Computed properties of Cs2Al2Br3Cl3 (Fmm2)

This crystal was built from Cs2Tl2Br3Cl3 (Fmm2; itself made from CsTlCl3 by substitution) by replacing Tl by Al.

PBEsol: plane-wave DFT (VASP), gave the structure
HSE06@PBE: hybrid DFT (GPAW), at the PBEsol geometry

Computing times, on virtual CPUs of a shared Intel Xeon server
Method | k-points | One run
PBEsol (VASP) | 4×4×4 | not given
HSE06@PBE (GPAW) | 2×2×2 | 80 s on 2 CPUs
One run is the wall time to compute the 10-atom cell from scratch, at fixed geometry with those k-points, plus any analysis of its bands, orbitals and charges, which differs between methods.

A machine-learned potential finds that this structure, once disturbed, distorts and gains at least 35 meV per atom. The formation energy's elemental references include the Br2 molecule.

Property | PBEsol | HSE06@PBE
Band gap (eV) | 1.27 | 2.01
Formation energy (eV/atom) | −1.472 | n/a
Volume per atom (Å³) | 30.23 | n/a
Harmonic-mean electron mass (m_e) | 0.341 | n/a
Harmonic-mean hole mass (m_e) | 0.68 | n/a

In PBEsol the gap is indirect; the valence edge is mainly Br p and Al s; the conduction edge is mainly Al s and Al p. RevTPSS in the program VASP has no result, as its relaxation didn't settle in 14 steps. The machine-learned potential SevenNet-0 has no result, as it relaxes the crystal to another structure.

data_Cs2Al2Br3Cl3
_symmetry_space_group_name_H-M 'Fmm2'
_symmetry_Int_Tables_number 42
_cell_length_a 10.347
_cell_length_b 10.889
_cell_length_c 10.734
_cell_angle_alpha 90
_cell_angle_beta 90
_cell_angle_gamma 90
loop_
_atom_site_label
_atom_site_fract_x
_atom_site_fract_y
_atom_site_fract_z
Cl1 0 0 0.7776
Cl2 0.2244 0 0.0005
Br1 0 0.2331 0.0005
Br2 0 0 0.236
Cs1 0.25 0.25 0.2497
Al1 0 0 0.4949
Al2 0 0 0.9903

Al has 3 Br at 2.54 to 2.91 and 3 Cl at 2.28 to 3.03 Å.